Relaxed structures: La3YO6

In La3YO6, every Y atom was replaced by Al, Sc or Lu. Each began in the structure of La3YO6, and the atoms and the lattice relaxed within its symmetry.

La3YO6 (Cm), relaxed in r2SCAN (VASP):
{"group": "Cm", "cell": {"a": 13.777, "b": 3.884, "c": 6.68, "beta": 118.68}, "sites": [["La", "2a", 0.1217, 0, 0.7891], ["La", "2a", 0.3795, 0, 0.7164], ["La", "2a", 0.3811, 0.5, 0.21], ["O", "2a", 0.0049, 0.5, 0.4848], ["O", "2a", 0.1693, 0.5, 0.0166], ["O", "2a", 0.1756, 0, 0.4962], ["O", "2a", 0.3165, 0, 0.9821], ["O", "2a", 0.3232, 0.5, 0.4925], ["O", "2a", 0.4962, 0.5, 0.0076], ["Y", "2a", 0.1321, 0.5, 0.3046]]}

La3AlO6 (Cm), relaxed in PBEsol (VASP):
{"group": "Cm", "cell": {"a": 12.922, "b": 3.912, "c": 5.937, "beta": 108.1}, "sites": [["Al", "2a", 0.1587, 0.5, 0.3914], ["La", "2a", 0.1344, 0, 0.8747], ["La", "2a", 0.3719, 0, 0.6564], ["La", "2a", 0.4408, 0.5, 0.2142], ["O", "2a", 0.0426, 0.5, 0.5271], ["O", "2a", 0.0958, 0.5, 0.0796], ["O", "2a", 0.1674, 0, 0.4757], ["O", "2a", 0.302, 0.5, 0.4119], ["O", "2a", 0.3327, 0, 0.0251], ["O", "2a", 0.4537, 0.5, 0.844]]}

La3ScO6 (Cm), relaxed in r2SCAN (VASP):
{"group": "Cm", "cell": {"a": 13.579, "b": 3.968, "c": 6.302, "beta": 109.95}, "sites": [["La", "2a", 0.1288, 0, 0.8428], ["La", "2a", 0.3765, 0, 0.6872], ["La", "2a", 0.4094, 0.5, 0.2108], ["O", "2a", 0.0145, 0.5, 0.4767], ["O", "2a", 0.1388, 0.5, 0.0456], ["O", "2a", 0.1746, 0, 0.4947], ["O", "2a", 0.3154, 0.5, 0.463], ["O", "2a", 0.3205, 0, 0.0083], ["O", "2a", 0.4643, 0.5, 0.8988], ["Sc", "2a", 0.1572, 0.5, 0.3721]]}

La3ScO6 (Cm), relaxed in PBEsol (VASP):
{"group": "Cm", "cell": {"a": 13.337, "b": 3.933, "c": 6.332, "beta": 113.26}, "sites": [["La", "2a", 0.1257, 0, 0.8206], ["La", "2a", 0.379, 0, 0.6994], ["La", "2a", 0.3954, 0.5, 0.2091], ["O", "2a", 0.0111, 0.5, 0.4879], ["O", "2a", 0.1594, 0.5, 0.0396], ["O", "2a", 0.1696, 0, 0.4774], ["O", "2a", 0.3155, 0.5, 0.4821], ["O", "2a", 0.3188, 0, 0.9986], ["O", "2a", 0.4733, 0.5, 0.9356], ["Sc", "2a", 0.1521, 0.5, 0.3499]]}

La3LuO6 (Cm), relaxed in r2SCAN (VASP):
{"group": "Cm", "cell": {"a": 13.655, "b": 3.896, "c": 6.609, "beta": 117.98}, "sites": [["La", "2a", 0.1221, 0, 0.7941], ["La", "2a", 0.3803, 0, 0.7154], ["La", "2a", 0.3835, 0.5, 0.21], ["Lu", "2a", 0.1359, 0.5, 0.3127], ["O", "2a", 0.0061, 0.5, 0.4839], ["O", "2a", 0.1679, 0.5, 0.0204], ["O", "2a", 0.1738, 0, 0.4898], ["O", "2a", 0.3161, 0, 0.9832], ["O", "2a", 0.3211, 0.5, 0.4918], ["O", "2a", 0.4931, 0.5, 0.9987]]}

La3ScO6 (Cm), held on the lattice of La3YO6, relaxed in r2SCAN (VASP):
{"group": "Cm", "cell": {"a": 13.778, "b": 3.884, "c": 6.68, "beta": 118.68}, "sites": [["La", "2a", 0.1228, 0, 0.7978], ["La", "2a", 0.3817, 0, 0.7187], ["La", "2a", 0.3927, 0.5, 0.2172], ["O", "2a", 0.0024, 0.5, 0.5091], ["O", "2a", 0.1651, 0, 0.4659], ["O", "2a", 0.1658, 0.5, 0.0317], ["O", "2a", 0.3166, 0, 0.9882], ["O", "2a", 0.318, 0.5, 0.4822], ["O", "2a", 0.4815, 0.5, 0.9691], ["Sc", "2a", 0.1534, 0.5, 0.32]]}

La3ScO6 (Cm), held on the lattice of La3YO6, relaxed in PBEsol (VASP):
{"group": "Cm", "cell": {"a": 13.625, "b": 3.857, "c": 6.643, "beta": 118.93}, "sites": [["La", "2a", 0.1224, 0, 0.7961], ["La", "2a", 0.3816, 0, 0.7187], ["La", "2a", 0.3919, 0.5, 0.2171], ["O", "2a", 0.0019, 0.5, 0.5098], ["O", "2a", 0.1651, 0, 0.4667], ["O", "2a", 0.1674, 0.5, 0.0319], ["O", "2a", 0.3171, 0, 0.9882], ["O", "2a", 0.3181, 0.5, 0.4828], ["O", "2a", 0.4824, 0.5, 0.9709], ["Sc", "2a", 0.1522, 0.5, 0.3177]]}
